Crystal record: Cd2InTaO6 (R3)

This crystal was modelled from Mn2InTaO6 (R3) by replacing Mn by Cd.

Method
We optimised the atoms and lattice with plane-wave r2SCAN in our DFT code, keeping the symmetry. For comparison we relaxed it with the hybrid HSE06 (our DFT code) and PBEsol (our DFT code).

Computing times, on virtual CPUs of a shared AMD EPYC server
Method | k-points | One run
r2SCAN (our DFT code) | 7×7×7 | 78 s on 1 CPU
r2SCAN (VASP) | 7×7×7 | not given
PBEsol (our DFT code) | 7×7×7 | 70 s on 1 CPU
r2SCAN-L (VASP) | 7×7×7 | not given
r2SCAN (our DFT code, second run) | 7×7×7 | 50 s on 1 CPU
HSE06 (our DFT code) | 7×7×7 | 67 s on 6 CPUs
HISS (our DFT code) | 7×7×7 | 70 s on 6 CPUs
HSE06 (VASP) | 4×4×4 | not given
One run is the wall time to compute the 10-atom cell from scratch, at fixed geometry with those k-points, plus any analysis of its bands, orbitals and charges, which differs between methods.

Structure
The crystal is trigonal (R3). Its primitive cell in extended XYZ format, in Å:
10
Lattice="2.7691 1.5987 4.7278 -2.7691 1.5987 4.7278 0 -3.1974 4.7278" pbc="T T T"
O -0.597 1.63 5.421
O 1.71 -0.297 5.421
O -1.113 -1.332 5.421
O 0.958 1.938 7.716
O 1.199 -1.798 7.716
O -2.157 -0.139 7.716
Cd 0 0 0.156
Cd 0 0 7.35
In 0 0 4.05
Ta 0 0 11.152

Properties
Property | Method and value
Band gap (eV) | r2SCAN gives 2.71, HSE06 gives 3.73, PBEsol gives 2.10
Formation energy (eV/atom) | r2SCAN gives −2.077, HSE06 gives −1.891, PBEsol gives −1.867
Volume per atom (Å³) | r2SCAN gives 12.56, HSE06 gives 12.54, PBEsol gives 12.49
Harmonic-mean electron mass (m_e) | r2SCAN gives 0.312, HSE06 gives 0.318, PBEsol gives 0.286
Harmonic-mean hole mass (m_e) | r2SCAN gives 3.15, HSE06 gives 3.29, PBEsol gives 3.10

In r2SCAN the gap is direct; the valence edge is mainly O p; the conduction edge is mainly Cd s and O s. The hybrid HISS in our DFT code disagrees on the band gap, giving 4.80 eV.

Stability
At 0 K, the machine-learned potential PET-OMat-S finds no imaginary vibration in a supercell of 80 atoms.